Al2GeO2 (I4/mmm)

Al2GeO2 was modelled from Sc2SnO2 (I4/mmm) by replacing Sn by Ge, then replacing Sc by Al.

VASP relaxed the cell in r2SCAN, with PBE PAW potentials (O, Al, Ge_d), a 520 eV cutoff, Gaussian smearing of 0.1 eV. A copy was also relaxed with PBEsol (GPAW), the machine-learned potential MACE-MPA-0 and BEEF-vdW (VASP).

Computing times, on virtual CPUs of a shared Intel Xeon server
Method | k-points | One run
r2SCAN (VASP) | 10×10×10 | not given
PBEsol (GPAW) | 10×10×10 | 2.8 min on 2 CPUs
BEEF-vdW (VASP) | 10×10×10 | not given
MACE-MPA-0 | n/a | under 1 s on 1 CPU
One run is the wall time to compute the 5-atom cell from scratch, at fixed geometry with those k-points, plus any analysis of its bands, orbitals and charges, which differs between methods.

A machine-learned potential finds that this structure, once disturbed, distorts and gains at least 379 meV per atom. BEEF-vdW is a GGA with nonlocal correlation for dispersion forces, fitted with surface chemistry in mind. The density of states is a broadened average over interpolated bands, and can be 20% or more from the value at the Fermi level itself.

Tetragonal, I4/mmm (No. 139), with a = 3.355 Å, c = 11.878 Å
O 4d (0, 1/2, 1/4)
Al 4e (0, 0, 0.3217)
Ge 2a (0, 0, 0)

Property | r2SCAN | PBEsol | MACE-MPA-0 | BEEF-vdW
Formation energy (eV/atom) | −1.656 | −1.533 | −1.657 | n/a
Volume per atom (Å³) | 13.37 | 13.38 | 14.23 | 13.92
Density of states at E_F (states/eV per atom) | 0.25 | 0.32 | n/a | 0.28

It has no band gap in r2SCAN, and the states at the Fermi level are mainly Ge p.

At 0 K, MACE-MPA-0 finds it unstable against strain.